Orthorhombic CdPb4S5 from first principles

This crystal was modelled from MgPb4S5 (Immm; itself made from PbS by substitution) by replacing Mg by Cd.

How was it computed?
We optimised the atoms and lattice with plane-wave r2SCAN in our DFT code, keeping the symmetry. We then ran the hybrid HSE06 (our DFT code) on the result.

Computing times, on virtual CPUs of a shared AMD EPYC server
Method | k-points | One run
r2SCAN (our DFT code) | 7×7×7 | 99 s on 1 CPU
r2SCAN (GPAW) | 7×7×7 | not given
GLLB-SC (GPAW) | 7×7×7 | not given
HSE06 (our DFT code) | 4×4×4 | 81 s on 2 CPUs
N12-SX (VASP) | 4×4×4 | not given
One run is the wall time to compute the 10-atom cell from scratch, at fixed geometry with those k-points, plus any analysis of its bands, orbitals and charges, which differs between methods.

Spin-orbit coupling is left out of the properties listed below, though the crystal holds Pb. The formation energy's elemental references include the S8 molecule.

Where are the atoms?
The crystal is orthorhombic (Immm). Its primitive cell in JSON:
{"lattice_angstrom": [[-4.1165, 0.0, 0.0], [0.0, 5.9276, 0.0], [2.0582, -2.9638, -10.4071]], "species": ["Cd", "S", "S", "S", "S", "S", "Pb", "Pb", "Pb", "Pb"], "fractional": [[0.0, 0.0, 0.0], [0.0, 0.5, 0.0], [0.4126, 0.9126, 0.8253], [0.7961, 0.2961, 0.5921], [0.2039, 0.7039, 0.4079], [0.5874, 0.0874, 0.1747], [0.403, 0.403, 0.8061], [0.8026, 0.8026, 0.6052], [0.1974, 0.1974, 0.3948], [0.597, 0.597, 0.1939]]}

What does the calculation predict?
Property | Method and value
Band gap (eV) | r2SCAN gives 0.86, HSE06 gives 1.06
Formation energy (eV/atom) | r2SCAN gives −0.686
Volume per atom (Å³) | r2SCAN gives 25.39

In r2SCAN the gap is indirect; the valence edge is mainly S p and Pb s. LDA in the program VASP disagrees on the band gap, giving 0.34 eV. Local-orbital LDA in the program CP2K disagrees on the band gap, giving 0.35 eV.

What is known of its stability?
At 0 K, PBEsol in our DFT code finds it unstable, with imaginary vibration at the zone centre (down to 40i cm⁻¹).